Relaxed structures: HfSiC2

A uniaxial stress strained HfSiC2 along [1-100]. Positive strain is tensile. Indices refer to the conventional cell of the ordered crystal (R3m). The atoms and the rest of the lattice relaxed, so that the only stress is the imposed one.

HfSiC2 (R3m), relaxed in PBE (VASP):
{"group": "R3m", "cell": {"a": 3.31, "c": 16.79}, "sites": [["C", "3a", 0, 0, 0.0105], ["C", "3a", 0, 0, 0.4917], ["Hf", "3a", 0, 0, 0.6242], ["Si", "3a", 0, 0, 0.1236]]}

HfSiC2 (R3m), +0.5% uniaxial strain along [1-100], relaxed in PBE (VASP):
{"group": "Cm", "cell": {"a": 5.761, "b": 3.306, "c": 5.914, "beta": 109.01}, "sites": [["C", "2a", 0.0087, 0.5, 0.5249], ["C", "2a", 0.4894, 0.5, 0.9687], ["Hf", "2a", 0.375, 0, 0.1272], ["Si", "2a", 0.3768, 0.5, 0.6292]]}

HfSiC2 (R3m), +1% uniaxial strain along [1-100], relaxed in PBE (VASP):
{"group": "Cm", "cell": {"a": 5.79, "b": 3.302, "c": 5.912, "beta": 109.13}, "sites": [["C", "2a", 0.0108, 0, 0.031], ["C", "2a", 0.4906, 0, 0.4751], ["Hf", "2a", 0.126, 0.5, 0.8731], ["Si", "2a", 0.1225, 0, 0.3708]]}

HfSiC2 (R3m), +1.5% uniaxial strain along [1-100], relaxed in PBE (VASP):
{"group": "Cm", "cell": {"a": 5.818, "b": 3.299, "c": 5.911, "beta": 109.29}, "sites": [["C", "2a", 0.0108, 0, 0.0306], ["C", "2a", 0.4903, 0, 0.4752], ["Hf", "2a", 0.1268, 0.5, 0.8734], ["Si", "2a", 0.1221, 0, 0.3707]]}

HfSiC2 (R3m), +1.5% uniaxial strain along [1-100], other dimensions held, relaxed in PBE (VASP):
{"group": "Cm", "cell": {"a": 5.818, "b": 3.31, "c": 5.923, "beta": 109.11}, "sites": [["C", "2a", 0.0098, 0.5, 0.5246], ["C", "2a", 0.4891, 0.5, 0.9694], ["Hf", "2a", 0.3732, 0, 0.1265], ["Si", "2a", 0.378, 0.5, 0.6295]]}
